Relaxed structures: CoCu3

In CoCu3, every Co atom was replaced by Ni, Ru or Rh. Each began in the structure of CoCu3, and the atoms and the lattice relaxed within its symmetry.

RuCu3 (Cmmm), held on the lattice of CoCu3, relaxed in PBEsol (GPAW):
{"group": "Cmmm", "cell": {"a": 5.053, "b": 7.193, "c": 2.452}, "sites": [["Cu", "2d", 0, 0, 0.5], ["Cu", "4e", 0.25, 0.25, 0], ["Ru", "2c", 0, 0.5, 0.5]]}
